Relaxed structures: Ga3AsSb2

Films of Ga3AsSb2 with (100) faces were cut to different thicknesses. Each has the bulk's composition, and bare surfaces. Indices refer to the conventional cell of the ordered crystal (I-4m2). On the cubic axes of the simpler crystal in which As and Sb aren't told apart, (100) is of the type {110}. The in-plane lattice was held at the bulk's, and all atoms relaxed.

The (100) surface of Ga3AsSb2 (I-4m2), 4.2 Å film, relaxed in r2SCAN (VASP):
12
Lattice="4.2352 0 0 0 17.8968 0 0 0 15.1133" pbc="T T F"
Sb 0 16.236 5.969
Sb 0 10.118 6.121
As 0 4.282 6.621
Ga 2.118 15.108 7.019
Ga 2.118 9.13 7.307
Ga 2.118 3.291 7.474
Ga 0 12.239 7.639
Ga 0 0.182 7.806
Ga 0 6.159 8.095
As 2.118 13.231 8.493
Sb 2.118 1.17 8.993
Sb 2.118 7.287 9.145

The (100) surface of Ga3AsSb2 (I-4m2), 6.3 Å film, relaxed in r2SCAN (VASP):
18
Lattice="4.2352 0 0 0 17.8968 0 0 0 17.2267" pbc="T T F"
Sb 0 10.597 6.181
Sb 0 16.321 6.189
As 0 4.505 6.372
Ga 2.118 3.303 6.902
Ga 2.118 9.228 6.874
Ga 2.118 14.984 6.936
Sb 2.118 1.263 8.613
Ga 0 5.603 8.613
Sb 2.118 7.227 8.613
Ga 0 11.79 8.613
As 2.118 13.2 8.613
Ga 0 17.535 8.613
Ga 2.118 3.303 10.324
Ga 2.118 14.984 10.291
Ga 2.118 9.228 10.353
As 0 4.505 10.855
Sb 0 10.597 11.045
Sb 0 16.321 11.038

The (100) surface of Ga3AsSb2 (I-4m2), 8.5 Å film, relaxed in r2SCAN (VASP):
24
Lattice="4.2352 0 0 0 17.8968 0 0 0 19.34" pbc="T T F"
Sb 0 10.693 6.245
Sb 0 16.154 6.167
As 0 4.576 6.273
Ga 2.118 3.413 6.872
Ga 2.118 9.357 7.003
Ga 2.118 14.956 7.137
Ga 0 5.745 8.447
Ga 0 17.661 8.378
Sb 2.118 1.346 8.497
Sb 2.118 7.32 8.654
Ga 0 11.868 8.657
As 2.118 13.241 8.854
As 0 4.293 10.486
Ga 2.118 2.92 10.683
Sb 0 16.268 10.686
Sb 0 10.294 10.843
Ga 2.118 14.693 10.893
Ga 2.118 8.712 10.962
Ga 0 6.008 12.203
Ga 0 0.409 12.337
Ga 0 12.362 12.468
Sb 2.118 1.745 13.095
As 2.118 13.524 13.067
Sb 2.118 7.206 13.173
